Computed properties of CsGeI2Br (P4/mmm)

CsGeI2Br was modelled from CsPbI2Br (P4/mmm; itself made from CsPbI3 by substitution) by replacing Pb by Ge.

LDA: plane-wave DFT (Quantum ESPRESSO), gave the structure
HSE03: hybrid DFT (VASP), at the LDA geometry
PET-MAD-S 1.6: machine-learned potential, relaxed for itself
r2SCAN: meta-GGA DFT (VASP), relaxed for itself

Computing times, on virtual CPUs of a shared server
Method | k-points | One run
LDA (Quantum ESPRESSO) | 4×4×4 | 1.8 min on 2 CPUs
r2SCAN (VASP) | 4×4×4 | not given
HSE03 (VASP) | 2×2×3 | not given
PET-MAD-S 1.6 | n/a | under 1 s on 1 CPU
One run is the wall time to compute the 5-atom cell from scratch, at fixed geometry with those k-points, plus any analysis of its bands, orbitals and charges, which differs between methods.

A machine-learned potential finds that this structure, once disturbed, distorts and gains at least 27 meV per atom. Spin-orbit coupling is left out of the properties listed below, though the crystal holds I. The formation energy's elemental references include the Br2 molecule and the I2 molecule.

The crystal is tetragonal, P4/mmm (No. 123), with a = 5.791 Å, c = 5.400 Å. Its sites are Br 1b (0, 0, 1/2); I 2f (0, 1/2, 0); Cs 1d (1/2, 1/2, 1/2); Ge 1a (0, 0, 0). Ge has 2 Br at 2.70 and 4 I at 2.90 Å.

At 0 K, LDA finds it unstable, with imaginary vibration at the zone centre (down to 99i cm⁻¹).

Property | LDA | HSE03 | PET-MAD-S 1.6 | r2SCAN
Band gap (eV) | 0.12 | 0.41 | n/a | 0.59
Formation energy (eV/atom) | −1.218 | n/a | −1.156 | −1.130
Volume per atom (Å³) | 36.22 | n/a | 39.18 | 39.67
Bulk modulus (GPa) | n/a | n/a | 21 | n/a
Highest TO phonon at Γ (cm⁻¹) | 51 | n/a | 66 | n/a

The LDA gap is so narrow that the bands may be crossed or inverted.